Monoclinic NaLiCo2O4 from first principles

The starting structure is that of LiCoO2 (R-3m), with 1/2 of the Li replaced by Na in one ordered arrangement.

The geometry is from PBE (VASP, 520 eV cutoff) under symmetry constraints. Single-point runs followed with PBEsol+U (Quantum ESPRESSO; U = 4.5 eV on Co 3d with atomic projectors) and r2SCAN (GPAW). Values from the machine-learned potential MACE-MPA-0 follow a separate relaxation.

Computing times, on virtual CPUs of a shared server
Method | k-points | One run
PBE (VASP) | 8×13×7 | not given
PBEsol+U (Quantum ESPRESSO) | 8×13×7 | 3.1 min on 6 CPUs
r2SCAN (GPAW) | 8×13×7 | not given
MACE-MPA-0 | n/a | under 1 s on 1 CPU
One run is the wall time to compute the 8-atom cell from scratch, at fixed geometry with those k-points, plus any analysis of its bands, orbitals and charges, which differs between methods.

The properties listed below are for a state with no moment on Co.

The crystal is monoclinic, P2/m (No. 10), with a = 5.018 Å, b = 2.893 Å, c = 5.244 Å, β = 108.7°. Its sites are Li 1a (0, 0, 0); O 2m (0.227, 0, 0.697), 2n (0.259, 1/2, 0.297); Na 1e (1/2, 1/2, 0); Co 1g (1/2, 0, 1/2), 1f (0, 1/2, 1/2). Na has 6 O at 2.25 to 2.26 Å; Li has 6 O at 2.22 to 2.23 Å; Co has 6 O at 1.93 to 1.97 Å.

Property | Method and value
Band gap (eV) | PBE gives 0.80, PBEsol+U gives 2.08, r2SCAN gives 1.58
Formation energy (eV/atom) | PBE gives −1.397
Volume per atom (Å³) | PBE gives 9.02, MACE-MPA-0 gives 9.22
Bulk modulus (GPa) | MACE-MPA-0 gives 105
Harmonic-mean electron mass (m_e) | PBE gives 1.683, PBEsol+U gives 1.566

In PBE the gap is direct; the valence edge is mainly Co d; the conduction edge is mainly Co d.

At 0 K, MACE-MPA-0 finds no imaginary vibration in a supercell of 64 atoms.